Relaxed structures: Hf2Ge

In Hf2Ge, one Hf atom in 16 was replaced by Na, Ca or Bi. All runs used one cell of 24 atoms, in which the atoms and the lattice relaxed.

Na substituting for Hf in Hf2Ge (I4/mcm), 1 in 16, relaxed in r2SCAN (VASP):
{"group": "Imm2", "cell": {"a": 9.371, "b": 10.611, "c": 9.304}, "sites": [["Ge", "8e", 0.2487, 0.1248, 0.2523], ["Ge", "8e", 0.2492, 0.3737, 0.249], ["Hf", "2a", 0, 0, 0.339], ["Hf", "2b", 0, 0.5, 0.3423], ["Hf", "2b", 0, 0.5, 0.6556], ["Hf", "4c", 0.1535, 0.5, 0.9997], ["Hf", "4c", 0.1573, 0, 0.0034], ["Hf", "4d", 0, 0.2483, 0.1554], ["Hf", "4d", 0, 0.2524, 0.844], ["Hf", "8e", 0.1558, 0.2551, 0.4989], ["Na", "2a", 0, 0, 0.6576]]}

Na substituting for Hf in Hf2Ge (I4/mcm), 1 in 16, relaxed in PBEsol (GPAW):
{"group": "Imm2", "cell": {"a": 9.32, "b": 10.577, "c": 9.279}, "sites": [["Ge", "8e", 0.2488, 0.1249, 0.2522], ["Ge", "8e", 0.249, 0.3738, 0.2494], ["Hf", "2a", 0, 0, 0.3382], ["Hf", "2b", 0, 0.5, 0.3427], ["Hf", "2b", 0, 0.5, 0.656], ["Hf", "4c", 0.154, 0.5, 0.9995], ["Hf", "4c", 0.1576, 0, 0.0031], ["Hf", "4d", 0, 0.2482, 0.1552], ["Hf", "4d", 0, 0.2528, 0.8446], ["Hf", "8e", 0.1561, 0.2549, 0.499], ["Na", "2a", 0, 0, 0.656]]}

Ca substituting for Hf in Hf2Ge (I4/mcm), 1 in 16, relaxed in r2SCAN (VASP):
{"group": "Imm2", "cell": {"a": 9.416, "b": 10.616, "c": 9.34}, "sites": [["Ca", "2a", 0, 0, 0.653], ["Ge", "8e", 0.2466, 0.373, 0.25], ["Ge", "8e", 0.2497, 0.1249, 0.2519], ["Hf", "2a", 0, 0, 0.3367], ["Hf", "2b", 0, 0.5, 0.344], ["Hf", "2b", 0, 0.5, 0.6556], ["Hf", "4c", 0.1525, 0.5, 0.9996], ["Hf", "4c", 0.1567, 0, 0.0029], ["Hf", "4d", 0, 0.248, 0.1559], ["Hf", "4d", 0, 0.2528, 0.8455], ["Hf", "8e", 0.1554, 0.2542, 0.4988]]}

Ca substituting for Hf in Hf2Ge (I4/mcm), 1 in 16, relaxed in PBEsol (GPAW):
{"group": "Imm2", "cell": {"a": 9.366, "b": 10.574, "c": 9.306}, "sites": [["Ca", "2a", 0, 0, 0.6529], ["Ge", "8e", 0.2468, 0.3732, 0.25], ["Ge", "8e", 0.2498, 0.1249, 0.2519], ["Hf", "2a", 0, 0, 0.3361], ["Hf", "2b", 0, 0.5, 0.3443], ["Hf", "2b", 0, 0.5, 0.656], ["Hf", "4c", 0.153, 0.5, 0.9996], ["Hf", "4c", 0.1569, 0, 0.0025], ["Hf", "4d", 0, 0.248, 0.156], ["Hf", "4d", 0, 0.2529, 0.8458], ["Hf", "8e", 0.1556, 0.2541, 0.4989]]}

Bi substituting for Hf in Hf2Ge (I4/mcm), 1 in 16, relaxed in r2SCAN (VASP):
{"group": "Imm2", "cell": {"a": 9.512, "b": 10.599, "c": 9.226}, "sites": [["Bi", "2a", 0, 0, 0.6415], ["Ge", "8e", 0.2361, 0.37, 0.2536], ["Ge", "8e", 0.25, 0.1243, 0.2518], ["Hf", "2a", 0, 0, 0.331], ["Hf", "2b", 0, 0.5, 0.3462], ["Hf", "2b", 0, 0.5, 0.658], ["Hf", "4c", 0.1515, 0.5, 0.0003], ["Hf", "4c", 0.1576, 0, 0.0007], ["Hf", "4d", 0, 0.2448, 0.1544], ["Hf", "4d", 0, 0.2498, 0.8399], ["Hf", "8e", 0.1565, 0.2497, 0.5029]]}

Bi substituting for Hf in Hf2Ge (I4/mcm), 1 in 16, relaxed in PBEsol (GPAW):
{"group": "Imm2", "cell": {"a": 9.464, "b": 10.553, "c": 9.2}, "sites": [["Bi", "2a", 0, 0, 0.6422], ["Ge", "8e", 0.2367, 0.3706, 0.2537], ["Ge", "8e", 0.2498, 0.3756, 0.7513], ["Hf", "2a", 0, 0, 0.3307], ["Hf", "2b", 0, 0.5, 0.347], ["Hf", "2b", 0, 0.5, 0.6584], ["Hf", "4c", 0.1517, 0.5, 0.0001], ["Hf", "4c", 0.1572, 0, 0.0005], ["Hf", "4d", 0, 0.245, 0.1546], ["Hf", "4d", 0, 0.2499, 0.8405], ["Hf", "8e", 0.1563, 0.2492, 0.5026]]}
